Relaxed structures: Sn3Ge3N8

In Sn3Ge3N8, one N atom in 16 (next to 3 Sn) was replaced by C, O or S. All runs used one cell of 28 atoms, in which the atoms and the lattice relaxed.

C substituting for N (next to 3 Sn) in Sn3Ge3N8 (R3), 1 in 16, spin-polarized, relaxed in PBEsol (VASP):
{"group": "R3", "cell": {"a": 10.164, "c": 12.432}, "sites": [["C", "3a", 0, 0, 0.5182], ["Ge", "9b", 0.1651, 0.7086, 0.9618], ["Ge", "9b", 0.1657, 0.707, 0.4593], ["N", "3a", 0, 0, 0.0191], ["N", "3a", 0, 0, 0.2824], ["N", "3a", 0, 0, 0.7681], ["N", "9b", 0.141, 0.7985, 0.835], ["N", "9b", 0.141, 0.8006, 0.3353], ["N", "9b", 0.1556, 0.3415, 0.0666], ["N", "9b", 0.158, 0.3512, 0.5657], ["Sn", "9b", 0.1663, 0.4479, 0.2064], ["Sn", "9b", 0.1731, 0.4525, 0.7072]]}

O substituting for N (next to 3 Sn) in Sn3Ge3N8 (R3), 1 in 16, relaxed in PBEsol (VASP):
{"group": "R3", "cell": {"a": 10.101, "c": 12.572}, "sites": [["Ge", "9b", 0.0398, 0.833, 0.2063], ["Ge", "9b", 0.0409, 0.8331, 0.7068], ["N", "3a", 0, 0, 0.2312], ["N", "3a", 0, 0, 0.7228], ["N", "3a", 0, 0, 0.9873], ["N", "9b", 0.0089, 0.532, 0.4974], ["N", "9b", 0.0095, 0.4936, 0.7661], ["N", "9b", 0.0098, 0.5351, 0.9975], ["N", "9b", 0.0144, 0.4914, 0.2668], ["O", "3a", 0, 0, 0.4795], ["Sn", "9b", 0.0539, 0.2157, 0.96], ["Sn", "9b", 0.0539, 0.2218, 0.4588]]}

S substituting for N (next to 3 Sn) in Sn3Ge3N8 (R3), 1 in 16, relaxed in PBEsol (VASP):
{"group": "R3", "cell": {"a": 10.221, "c": 12.661}, "sites": [["Ge", "9b", 0.0399, 0.8345, 0.206], ["Ge", "9b", 0.0483, 0.8375, 0.7037], ["N", "3a", 0, 0, 0.23], ["N", "3a", 0, 0, 0.7332], ["N", "3a", 0, 0, 0.992], ["N", "9b", 0.0015, 0.4797, 0.2681], ["N", "9b", 0.0031, 0.5365, 0.9946], ["N", "9b", 0.0074, 0.5319, 0.4964], ["N", "9b", 0.0154, 0.4951, 0.7657], ["S", "3a", 0, 0, 0.4982], ["Sn", "9b", 0.0586, 0.2509, 0.4556], ["Sn", "9b", 0.0642, 0.2131, 0.9588]]}
